Triclinic Al5Ga3C2O8 from first principles

This crystal was derived from Al4CO4 (Cmc21) by replacing 37.5% of the Al by Ga in an ordered pattern.

Method
VASP relaxed the cell in PBEsol, with PBE PAW potentials (C, O, Al, Ga_d), a 520 eV cutoff, Gaussian smearing of 0.02 eV. That geometry also served for the hybrid HSE06@PBE (GPAW). A copy was also relaxed with the machine-learned potential MACE-MPA-0.

Computing times, on virtual CPUs of a shared server
Method | k-points | One run
PBEsol (VASP) | 5×5×3 | not given
HSE06@PBE (GPAW) | 3×3×2 | 3.4 min on 4 CPUs
MACE-MPA-0 | n/a | under 1 s on 1 CPU
One run is the wall time to compute the 18-atom cell from scratch, at fixed geometry with those k-points, plus any analysis of its bands, orbitals and charges, which differs between methods.

The formation energy's elemental references include diamond-cubic C.

Properties
Property | PBEsol | HSE06@PBE | MACE-MPA-0
Band gap (eV) | 3.42 | 4.78 | n/a
Formation energy (eV/atom) | −1.982 | n/a | −2.039
Volume per atom (Å³) | 12.95 | n/a | 13.11
Bulk modulus (GPa) | n/a | n/a | 108

In PBEsol the gap is nearly direct; the valence edge is mainly C p and O p.

Stability
At 0 K, MACE-MPA-0 finds no imaginary vibration in a supercell of 72 atoms.

Structure
The crystal is triclinic (P1). Its primitive cell in extended XYZ format, in Å:
18
Lattice="-2.9135 -4.3336 -0.017 -2.9175 4.3363 0.0019 -0.024 -0.0201 -9.2187" pbc="T T T"
C -2.978 2.59 -5.672
C -2.906 -2.687 -1.06
O -1.466 0.617 -7.601
O -4.423 -0.55 -2.979
O -4.403 0.599 -7.609
O -1.394 -0.558 -3.026
O -2.895 -0.52 -5.471
O -2.903 0.546 -0.82
O -2.879 -2.665 -4.106
O -2.942 2.637 -8.772
Al -1.612 1.422 -9.217
Al -4.257 1.411 -9.226
Al -1.627 -1.423 -4.592
Al -2.94 0.847 -6.566
Al -2.911 -3.807 -2.69
Ga -4.333 -1.465 -4.637
Ga -2.906 -0.947 -1.889
Ga -2.947 3.775 -7.223